Relaxed structures: Y6As5Bi

One point defect at a time was put into Y6As5Bi: O interstitial; H interstitial. The perfect cell has 36 atoms. Its lattice was held, and the atoms relaxed.

A neutral O interstitial in Y6As5Bi (C2/m), 36-atom cell, relaxed in r2SCAN:
37
Lattice="-1.2058 -6.2679 -6.818 -1.2058 6.2679 -6.818 9.6598 0 -6.8183" pbc="T T T"
As 6.082 -2.095 -17.029
As 6.082 2.095 -17.029
Y 0.341 0 -15.497
Y 7.342 0 -15.39
As 4.777 -4.121 -13.625
As 1.223 -2.091 -13.615
Bi 4.836 0 -13.649
As 1.223 2.091 -13.615
As 4.777 4.121 -13.625
Bi -1.825 0 -13.429
Y 2.5 -4.091 -11.888
Y 6.091 -2.171 -11.889
Y 2.317 0 -11.883
Y 6.091 2.171 -11.889
Y 2.5 4.091 -11.888
As 7.206 0 -10.32
As 3.629 -2.053 -10.218
As 0.011 0 -10.214
As 3.629 2.053 -10.218
Y 4.832 -4.095 -8.59
Y 4.921 0 -8.573
Y 4.832 4.095 -8.59
Y 1.176 -2.186 -8.537
Y 1.176 2.186 -8.537
Y 8.406 -1.978 -8.444
Y 8.406 1.978 -8.444
O 8.165 0 -7.371
As -1.201 -2.114 -6.81
Bi 2.424 0 -6.808
As -1.201 2.114 -6.81
Y 7.321 0 -5.258
Y -0.099 0 -5.079
Y 0.085 -3.91 -4.921
Y 0.085 3.91 -4.921
As 4.971 0 -3.514
As 1.253 -1.966 -3.328
As 1.253 1.966 -3.328

A neutral O interstitial in Y6As5Bi (C2/m), 36-atom cell, relaxed in PBEsol:
37
Lattice="-1.1875 -6.1875 -6.7211 -1.1875 6.1875 -6.7211 9.5346 0 -6.7252" pbc="T T T"
As 6.007 -2.057 -16.783
As 6.007 2.057 -16.783
Y 0.361 0 -15.273
Y 7.254 0 -15.165
Bi 4.772 0 -13.455
As 4.715 -4.062 -13.428
As 1.206 -2.068 -13.422
As 1.206 2.068 -13.422
As 4.715 4.062 -13.428
Bi -1.8 0 -13.25
Y 2.467 -4.034 -11.708
Y 6.016 -2.149 -11.718
Y 2.282 0 -11.715
Y 6.016 2.149 -11.718
Y 2.467 4.034 -11.708
As 7.115 0 -10.187
As 3.587 -2.012 -10.074
As 0.007 0 -10.071
As 3.587 2.012 -10.074
Y 4.765 -4.038 -8.475
Y 4.765 4.038 -8.475
Y 1.163 -2.157 -8.426
Y 4.879 0 -8.446
Y 1.163 2.157 -8.426
Y 8.304 -1.965 -8.335
Y 8.304 1.965 -8.335
O 8.012 0 -7.293
As -1.181 -2.086 -6.716
Bi 2.402 0 -6.714
As -1.181 2.086 -6.716
Y 7.238 0 -5.179
Y -0.096 0 -5.01
Y 0.091 -3.86 -4.848
Y 0.091 3.86 -4.848
As 4.916 0 -3.475
As 1.24 -1.929 -3.277
As 1.24 1.929 -3.277

A neutral H interstitial in Y6As5Bi (C2/m), 36-atom cell, relaxed in r2SCAN:
37
Lattice="-1.2058 -6.2679 -6.818 -1.2058 6.2679 -6.818 9.6598 0 -6.8183" pbc="T T T"
H 7.357 0 -18.719
As 6.023 -2.032 -17.041
As 2.448 0 -17.047
As 6.023 2.032 -17.041
Y 7.149 -4.002 -15.376
Y 0.193 0 -15.387
Y 7.149 4.002 -15.376
Y 7.345 0 -15.346
As 4.826 -4.169 -13.61
As 1.205 -2.087 -13.606
As 8.453 -2.087 -13.599
Bi 4.832 0 -13.61
As 1.205 2.087 -13.606
As 8.453 2.087 -13.599
As 4.826 4.169 -13.61
Y 2.464 -4.089 -11.861
Y -1.153 -2.173 -11.857
Y 6.082 -2.166 -11.857
Y 2.329 0 -11.856
Y -1.153 2.173 -11.857
Y 6.082 2.166 -11.857
Y 2.464 4.089 -11.861
As 3.621 -2.055 -10.198
As 0.008 0 -10.196
As 7.257 0 -10.165
As 3.621 2.055 -10.198
Y 4.775 -4.095 -8.539
Y 1.159 -2.172 -8.535
Y 4.919 0 -8.533
Y 1.159 2.172 -8.535
Y 4.775 4.095 -8.539
Bi 2.409 0 -6.78
Y 7.154 0 -5.071
Y -0.095 0 -5.022
As 1.195 -2.053 -3.361
As 1.195 2.053 -3.361
Bi -0.004 0 -0.166

A neutral H interstitial in Y6As5Bi (C2/m), 36-atom cell, relaxed in PBEsol:
37
Lattice="-1.1875 -6.1875 -6.7211 -1.1875 6.1875 -6.7211 9.5346 0 -6.7252" pbc="T T T"
H 7.23 0 -18.363
As 5.948 -1.997 -16.8
As 2.426 0 -16.812
As 5.948 1.997 -16.8
Y 7.065 -3.959 -15.167
Y 0.196 0 -15.171
Y 7.065 3.959 -15.167
Y 7.258 0 -15.131
As 4.766 -4.115 -13.422
As 1.195 -2.064 -13.416
As 8.349 -2.062 -13.413
Bi 4.774 0 -13.421
As 1.195 2.064 -13.416
As 8.349 2.062 -13.413
As 4.766 4.115 -13.422
Y 2.439 -4.034 -11.69
Y -1.139 -2.136 -11.687
Y 6.009 -2.144 -11.689
Y 2.296 0 -11.695
Y -1.139 2.136 -11.687
Y 6.009 2.144 -11.689
Y 2.439 4.034 -11.69
As 3.577 -2.017 -10.058
As 0.015 0 -10.051
As 3.577 2.017 -10.058
As 7.164 0 -10.031
Y 4.713 -4.04 -8.429
Y 1.145 -2.151 -8.421
Y 4.863 0 -8.415
Y 1.145 2.151 -8.421
Y 4.713 4.04 -8.429
Bi 2.381 0 -6.69
Y -0.097 0 -4.958
Y 7.072 0 -5.014
As 1.181 -2.015 -3.319
As 1.181 2.015 -3.319
Bi 0.003 0 -0.157
